Relaxed structures: Ca2MgO3

In Ca2MgO3, one Mg atom in 4 was replaced by Cu or Ga. All runs used one cell of 24 atoms, in which the atoms and the lattice relaxed.

Ca2MgO3 (P-3m1), relaxed in r2SCAN (our DFT code):
{"group": "P-3m1", "cell": {"a": 3.257, "c": 8.0}, "sites": [["Ca", "2d", "1/3", "2/3", 0.323], ["Mg", "1a", 0, 0, 0], ["O", "1b", 0, 0, 0.5], ["O", "2d", "1/3", "2/3", 0.8536]]}

Ca2MgO3 (P-3m1), relaxed in r2SCAN+rVV10 (our DFT code):
{"group": "P-3m1", "cell": {"a": 3.248, "c": 7.978}, "sites": [["Ca", "2d", "1/3", "2/3", 0.677], ["Mg", "1a", 0, 0, 0], ["O", "1b", 0, 0, 0.5], ["O", "2d", "1/3", "2/3", 0.1463]]}

Cu substituting for Mg in Ca2MgO3 (P-3m1), 1 in 4, spin-polarized, relaxed in r2SCAN (our DFT code):
{"group": "P-3m1", "cell": {"a": 6.527, "c": 7.953}, "sites": [["Ca", "2d", "1/3", "2/3", 0.673], ["Ca", "6i", 0.1658, 0.3316, 0.3204], ["Cu", "1a", 0, 0, 0], ["Mg", "3e", 0, 0.5, 0], ["O", "1b", 0, 0, 0.5], ["O", "2d", "1/3", "2/3", 0.1476], ["O", "3f", 0, 0.5, 0.5], ["O", "6i", 0.1696, 0.3391, 0.8543]]}

Cu substituting for Mg in Ca2MgO3 (P-3m1), 1 in 4, spin-polarized, relaxed in PBEsol (our DFT code):
{"group": "P-3m1", "cell": {"a": 6.507, "c": 7.907}, "sites": [["Ca", "2d", "1/3", "2/3", 0.6723], ["Ca", "6i", 0.1656, 0.3313, 0.3204], ["Cu", "1a", 0, 0, 0], ["Mg", "3e", 0, 0.5, 0], ["O", "1b", 0, 0, 0.5], ["O", "2d", "1/3", "2/3", 0.1488], ["O", "3f", 0, 0.5, 0.5], ["O", "6i", 0.1696, 0.3392, 0.8535]]}

Cu substituting for Mg in Ca2MgO3 (P-3m1), 1 in 4, spin-polarized, relaxed in r2SCAN+rVV10 (our DFT code):
{"group": "P-3m1", "cell": {"a": 6.507, "c": 7.928}, "sites": [["Ca", "2d", "1/3", "2/3", 0.6732], ["Ca", "6i", 0.1658, 0.3315, 0.3204], ["Cu", "1a", 0, 0, 0], ["Mg", "3e", 0, 0.5, 0], ["O", "1b", 0, 0, 0.5], ["O", "2d", "1/3", "2/3", 0.1474], ["O", "3f", 0, 0.5, 0.5], ["O", "6i", 0.1695, 0.339, 0.8544]]}

Cu substituting for Mg in Ca2MgO3 (P-3m1), 1 in 4, spin-polarized, relaxed in HSE06 (VASP):
{"group": "P-3m1", "cell": {"a": 6.532, "c": 7.973}, "sites": [["Ca", "2d", "1/3", "2/3", 0.675], ["Ca", "6i", 0.1661, 0.3321, 0.3211], ["Cu", "1a", 0, 0, 0], ["Mg", "3e", 0, 0.5, 0], ["O", "1b", 0, 0, 0.5], ["O", "2d", "1/3", "2/3", 0.1466], ["O", "3f", 0, 0.5, 0.5], ["O", "6i", 0.1685, 0.3369, 0.8543]]}

Ga substituting for Mg in Ca2MgO3 (P-3m1), 1 in 4, spin-polarized, relaxed in r2SCAN (our DFT code):
{"group": "P-3m1", "cell": {"a": 6.577, "c": 7.998}, "sites": [["Ca", "2d", "1/3", "2/3", 0.672], ["Ca", "6i", 0.1665, 0.333, 0.3224], ["Ga", "1a", 0, 0, 0], ["Mg", "3e", 0, 0.5, 0], ["O", "1b", 0, 0, 0.5], ["O", "2d", "1/3", "2/3", 0.1488], ["O", "3f", 0, 0.5, 0.5], ["O", "6i", 0.1727, 0.3454, 0.8509]]}

Ga substituting for Mg in Ca2MgO3 (P-3m1), 1 in 4, spin-polarized, relaxed in PBEsol (our DFT code) (doubtful):
{"group": "P-3m1", "cell": {"a": 6.554, "c": 7.968}, "sites": [["Ca", "2d", "1/3", "2/3", 0.6708], ["Ca", "6i", 0.1665, 0.3329, 0.3225], ["Ga", "1a", 0, 0, 0], ["Mg", "3e", 0, 0.5, 0], ["O", "1b", 0, 0, 0.5], ["O", "2d", "1/3", "2/3", 0.1503], ["O", "3f", 0, 0.5, 0.5], ["O", "6i", 0.1721, 0.3442, 0.8507]]}

Ga substituting for Mg in Ca2MgO3 (P-3m1), 1 in 4, spin-polarized, relaxed in r2SCAN+rVV10 (our DFT code):
{"group": "P-3m1", "cell": {"a": 6.557, "c": 7.974}, "sites": [["Ca", "2d", "1/3", "2/3", 0.6719], ["Ca", "6i", 0.1665, 0.3329, 0.3223], ["Ga", "1a", 0, 0, 0], ["Mg", "3e", 0, 0.5, 0], ["O", "1b", 0, 0, 0.5], ["O", "2d", "1/3", "2/3", 0.1487], ["O", "3f", 0, 0.5, 0.5], ["O", "6i", 0.1727, 0.3454, 0.8511]]}

Ga substituting for Mg in Ca2MgO3 (P-3m1), 1 in 4, spin-polarized, relaxed in HSE06 (VASP):
{"group": "P-3m1", "cell": {"a": 6.587, "c": 8.018}, "sites": [["Ca", "2d", "1/3", "2/3", 0.6728], ["Ca", "6i", 0.1667, 0.3333, 0.3225], ["Ga", "1a", 0, 0, 0], ["Mg", "3e", 0, 0.5, 0], ["O", "1b", 0, 0, 0.5], ["O", "2d", "1/3", "2/3", 0.1483], ["O", "3f", 0, 0.5, 0.5], ["O", "6i", 0.1726, 0.3452, 0.8507]]}
